Relaxed structures: Si

Hydrostatic pressure was applied to Si. The atoms and the lattice relaxed at each pressure.

Si (R-3), at 2.5 GPa, relaxed in PBE (GPAW):
{"group": "R-3", "cell": {"a": 9.372, "c": 5.6}, "sites": [["Si", "6c", 0, 0, 0.284], ["Si", "18f", 0.0355, 0.2664, 0.2427]]}

Si (R-3), at 5 GPa, relaxed in PBE (GPAW):
{"group": "R-3", "cell": {"a": 9.299, "c": 5.541}, "sites": [["Si", "6c", 0, 0, 0.2824], ["Si", "18f", 0.0358, 0.2663, 0.2388]]}

Si (R-3), at 7.5 GPa, relaxed in PBE (GPAW):
{"group": "R-3", "cell": {"a": 9.231, "c": 5.49}, "sites": [["Si", "6c", 0, 0, 0.2812], ["Si", "18f", 0.0362, 0.2662, 0.235]]}
